Crystal record: Ta3VPd4 (I4mm)

Ta3VPd4 was built from TaPd (P4/nmm) by replacing 25% of the Ta by V in an ordered pattern.

Our DFT code relaxed the cell in r2SCAN, with our DFT code's soft PAW datasets, plane waves to 500 eV, Gaussian smearing of 0.1 eV. That geometry also served for LDA (VASP). A copy was also relaxed with PBEsol (our DFT code) and the machine-learned potential PET-OMat-S.

Computing times, on virtual CPUs of a shared AMD EPYC server
Method | k-points | One run
r2SCAN (our DFT code) | 9×9×9 | 2.3 min on 1 CPU
PBEsol (our DFT code) | 9×9×9 | 92 s on 1 CPU
LDA (VASP) | 9×9×9 | not given
PET-OMat-S | n/a | under 1 s on 1 CPU
One run is the wall time to compute the 8-atom cell from scratch, at fixed geometry with those k-points, plus any analysis of its bands, orbitals and charges, which differs between methods.

The density of states is a broadened average over interpolated bands, and can be 20% or more from the value at the Fermi level itself.

Property | Method and value
Formation energy (eV/atom) | r2SCAN gives −0.312, PBEsol gives −0.310, PET-OMat-S gives −0.316
Volume per atom (Å³) | r2SCAN gives 15.88, PBEsol gives 15.59, PET-OMat-S gives 16.15
Bulk modulus (GPa) | PBEsol gives 220, PET-OMat-S gives 189
Density of states within 0.4 eV of E_F (states/eV per atom) | r2SCAN gives 0.73, PBEsol gives 0.77, LDA gives 0.80
Shear modulus (GPa) | PBEsol gives 51, PET-OMat-S gives 48
Debye temperature from elasticity (K) | PBEsol gives 262, PET-OMat-S gives 256

It has no band gap in r2SCAN, and the states at the Fermi level are mainly Ta d and V d.

At 0 K, r2SCAN finds no imaginary vibration at the zone centre. Its r2SCAN energy of mixing from TaPd and VPd in the P4/nmm structure is +19 meV/atom.

The crystal is tetragonal (I4mm). Its primitive cell in fractional coordinates:
a, b, c = 4.59, 4.59, 6.846 Å; α, β, γ = 109.59°, 109.59°, 90°
Pd 0.065 0.065 0.63
Pd 0.5662 0.5662 0.6324
Pd 0.4314 0.9314 0.3627
Pd 0.9314 0.4314 0.3627
V 0.8181 0.8181 0.1362
Ta 0.3251 0.3251 0.1501
Ta 0.6815 0.1815 0.8629
Ta 0.1815 0.6815 0.8629